K4ICl7 (P1)

This crystal was derived from CsCl2 (C2/m) by replacing Cs by K, then replacing 12.5% of the Cl by I in an ordered pattern.

Method
Structure relaxed by PBEsol in our DFT code. Also run on that structure: the hybrid HSE06 (VASP). Relaxed separately: the machine-learned potential PET-OMAD-S.

Computing times, on virtual CPUs of a shared AMD EPYC server
Method | k-points | One run
PBEsol (our DFT code) | 4×4×3 | 99 s on 1 CPU
r2SCAN (our DFT code) | 4×4×3 | 86 s on 1 CPU
MS0 (VASP) | 4×4×3 | not given
HSE06 (VASP) | 2×2×2 | not given
DD-r2SCANH (VASP) | 2×2×2 | not given
PET-OMAD-S | n/a | under 1 s on 1 CPU
One run is the wall time to compute the 12-atom cell from scratch, at fixed geometry with those k-points, plus any analysis of its bands, orbitals and charges, which differs between methods. One run of DD-r2SCANH (VASP) leaves out the run for its permittivity.

Spin-orbit coupling is left out of the properties listed below, though the crystal holds I. The formation energy's elemental references include the I2 molecule.

Structure
Triclinic, P1 (No. 1), with a = 6.432 Å, b = 6.437 Å, c = 10.028 Å, α = 95.7°, β = 102.3°, γ = 92.0°
I (0.942, 0.743, 0.3717)
Cl (0.438, 0.235, 0.3456), (0.562, 0.768, 0.6442), (0.056, 0.258, 0.6413), (0.976, 0.562, 0.1009), (0.491, 0.067, 0.0931), (0.534, 0.932, 0.8961), (0.012, 0.419, 0.8982)
K (0.073, 0.786, 0.7209), (0.563, 0.272, 0.6644), (0.422, 0.726, 0.3090), (0.932, 0.232, 0.3146)

Stability
At 0 K, PBEsol finds no imaginary vibration at the zone centre, though r2SCAN in our DFT code finds a vibration that is very soft or unstable. Its PBEsol energy of mixing from KCl2 and KI2 in the C2/m structure is +48 meV/atom.

Properties
Property | PBEsol | HSE06 | PET-OMAD-S
Band gap (eV) | 2.08 | 2.88 | n/a
Formation energy (eV/atom) | −1.324 | n/a | −1.305
Volume per atom (Å³) | 33.58 | n/a | 33.37
Mean static permittivity | 13.1 | n/a | n/a

In PBEsol the gap is direct in this ordered cell; the valence edge is mainly Cl p and I p; the conduction edge is mainly Cl p. The hybrid DD-r2SCANH in the program VASP disagrees on the band gap, giving 3.93 eV.